Relaxed structures: YRhPdZn

In YRhPdZn, every Pd atom was replaced by Cu, Ag or Pt. Each began in the structure of YRhPdZn, and the atoms and the lattice relaxed within its symmetry.

YRhPdZn (F-43m), relaxed in OFR2 (VASP):
{"group": "F-43m", "cell": {"a": 6.435}, "sites": [["Pd", "4d", 0.25, 0.25, 0.75], ["Rh", "4c", 0.25, 0.25, 0.25], ["Y", "4a", 0, 0, 0], ["Zn", "4b", 0, 0, 0.5]]}

YRhPdZn (F-43m), relaxed in r2SCAN+D3(BJ) (our DFT code):
{"group": "F-43m", "cell": {"a": 6.434}, "sites": [["Pd", "4d", 0.25, 0.25, 0.75], ["Rh", "4c", 0.25, 0.25, 0.25], ["Y", "4a", 0, 0, 0], ["Zn", "4b", 0, 0, 0.5]]}

YRhPdZn (F-43m), relaxed in HSE06 (our DFT code):
{"group": "F-43m", "cell": {"a": 6.49}, "sites": [["Pd", "4d", 0.25, 0.25, 0.75], ["Rh", "4c", 0.25, 0.25, 0.25], ["Y", "4a", 0, 0, 0], ["Zn", "4b", 0, 0, 0.5]]}

YRhCuZn (F-43m), unstable to distortion according to a learned potential, relaxed in PBEsol (our DFT code):
{"group": "F-43m", "cell": {"a": 6.383}, "sites": [["Cu", "4d", 0.25, 0.25, 0.75], ["Rh", "4c", 0.25, 0.25, 0.25], ["Y", "4a", 0, 0, 0], ["Zn", "4b", 0, 0, 0.5]]}

YRhCuZn (F-43m), unstable to distortion according to a learned potential, relaxed in OFR2 (VASP):
{"group": "F-43m", "cell": {"a": 6.393}, "sites": [["Cu", "4d", 0.25, 0.25, 0.75], ["Rh", "4c", 0.25, 0.25, 0.25], ["Y", "4a", 0, 0, 0], ["Zn", "4b", 0, 0, 0.5]]}

YRhCuZn (F-43m), unstable to distortion according to a learned potential, relaxed in r2SCAN+D3(BJ) (our DFT code):
{"group": "F-43m", "cell": {"a": 6.389}, "sites": [["Cu", "4d", 0.25, 0.25, 0.75], ["Rh", "4c", 0.25, 0.25, 0.25], ["Y", "4a", 0, 0, 0], ["Zn", "4b", 0, 0, 0.5]]}

YRhCuZn (F-43m), unstable to distortion according to a learned potential, relaxed in HSE06 (our DFT code):
{"group": "F-43m", "cell": {"a": 6.474}, "sites": [["Cu", "4d", 0.25, 0.25, 0.75], ["Rh", "4c", 0.25, 0.25, 0.25], ["Y", "4a", 0, 0, 0], ["Zn", "4b", 0, 0, 0.5]]}

YRhAgZn (F-43m), unstable to distortion according to a learned potential, relaxed in PBEsol (our DFT code):
{"group": "F-43m", "cell": {"a": 6.544}, "sites": [["Ag", "4d", 0.25, 0.25, 0.75], ["Rh", "4c", 0.25, 0.25, 0.25], ["Y", "4a", 0, 0, 0], ["Zn", "4b", 0, 0, 0.5]]}

YRhAgZn (F-43m), unstable to distortion according to a learned potential, relaxed in OFR2 (VASP):
{"group": "F-43m", "cell": {"a": 6.557}, "sites": [["Ag", "4d", 0.25, 0.25, 0.75], ["Rh", "4c", 0.25, 0.25, 0.25], ["Y", "4a", 0, 0, 0], ["Zn", "4b", 0, 0, 0.5]]}

YRhAgZn (F-43m), unstable to distortion according to a learned potential, relaxed in r2SCAN+D3(BJ) (our DFT code):
{"group": "F-43m", "cell": {"a": 6.558}, "sites": [["Ag", "4d", 0.25, 0.25, 0.75], ["Rh", "4c", 0.25, 0.25, 0.25], ["Y", "4a", 0, 0, 0], ["Zn", "4b", 0, 0, 0.5]]}

YRhAgZn (F-43m), unstable to distortion according to a learned potential, relaxed in HSE06 (our DFT code):
{"group": "F-43m", "cell": {"a": 6.631}, "sites": [["Ag", "4d", 0.25, 0.25, 0.75], ["Rh", "4c", 0.25, 0.25, 0.25], ["Y", "4a", 0, 0, 0], ["Zn", "4b", 0, 0, 0.5]]}

YRhPtZn (F-43m), unstable to distortion according to a learned potential, relaxed in PBEsol (our DFT code):
{"group": "F-43m", "cell": {"a": 6.431}, "sites": [["Pt", "4d", 0.25, 0.25, 0.75], ["Rh", "4c", 0.25, 0.25, 0.25], ["Y", "4a", 0, 0, 0], ["Zn", "4b", 0, 0, 0.5]]}

YRhPtZn (F-43m), unstable to distortion according to a learned potential, relaxed in OFR2 (VASP):
{"group": "F-43m", "cell": {"a": 6.444}, "sites": [["Pt", "4d", 0.25, 0.25, 0.75], ["Rh", "4c", 0.25, 0.25, 0.25], ["Y", "4a", 0, 0, 0], ["Zn", "4b", 0, 0, 0.5]]}

YRhPtZn (F-43m), unstable to distortion according to a learned potential, relaxed in r2SCAN+D3(BJ) (our DFT code):
{"group": "F-43m", "cell": {"a": 6.444}, "sites": [["Pt", "4d", 0.25, 0.25, 0.75], ["Rh", "4c", 0.25, 0.25, 0.25], ["Y", "4a", 0, 0, 0], ["Zn", "4b", 0, 0, 0.5]]}

YRhPtZn (F-43m), unstable to distortion according to a learned potential, relaxed in HSE06 (our DFT code):
{"group": "F-43m", "cell": {"a": 6.487}, "sites": [["Pt", "4d", 0.25, 0.25, 0.75], ["Rh", "4c", 0.25, 0.25, 0.25], ["Y", "4a", 0, 0, 0], ["Zn", "4b", 0, 0, 0.5]]}

YRhCuZn (F-43m), held on the lattice of YRhPdZn, relaxed in r2SCAN (our DFT code):
{"group": "F-43m", "cell": {"a": 6.475}, "sites": [["Cu", "4d", 0.25, 0.25, 0.75], ["Rh", "4c", 0.25, 0.25, 0.25], ["Y", "4a", 0, 0, 0], ["Zn", "4b", 0, 0, 0.5]]}

YRhCuZn (F-43m), held on the lattice of YRhPdZn, relaxed in PBEsol (our DFT code):
{"group": "F-43m", "cell": {"a": 6.421}, "sites": [["Cu", "4d", 0.25, 0.25, 0.75], ["Rh", "4c", 0.25, 0.25, 0.25], ["Y", "4a", 0, 0, 0], ["Zn", "4b", 0, 0, 0.5]]}

YRhCuZn (F-43m), held on the lattice of YRhPdZn, relaxed in OFR2 (VASP):
{"group": "F-43m", "cell": {"a": 6.435}, "sites": [["Cu", "4d", 0.25, 0.25, 0.75], ["Rh", "4c", 0.25, 0.25, 0.25], ["Y", "4a", 0, 0, 0], ["Zn", "4b", 0, 0, 0.5]]}

YRhCuZn (F-43m), held on the lattice of YRhPdZn, relaxed in r2SCAN+D3(BJ) (our DFT code):
{"group": "F-43m", "cell": {"a": 6.434}, "sites": [["Cu", "4d", 0.25, 0.25, 0.75], ["Rh", "4c", 0.25, 0.25, 0.25], ["Y", "4a", 0, 0, 0], ["Zn", "4b", 0, 0, 0.5]]}

YRhCuZn (F-43m), held on the lattice of YRhPdZn, relaxed in HSE06 (our DFT code):
{"group": "F-43m", "cell": {"a": 6.49}, "sites": [["Cu", "4d", 0.25, 0.25, 0.75], ["Rh", "4c", 0.25, 0.25, 0.25], ["Y", "4a", 0, 0, 0], ["Zn", "4b", 0, 0, 0.5]]}
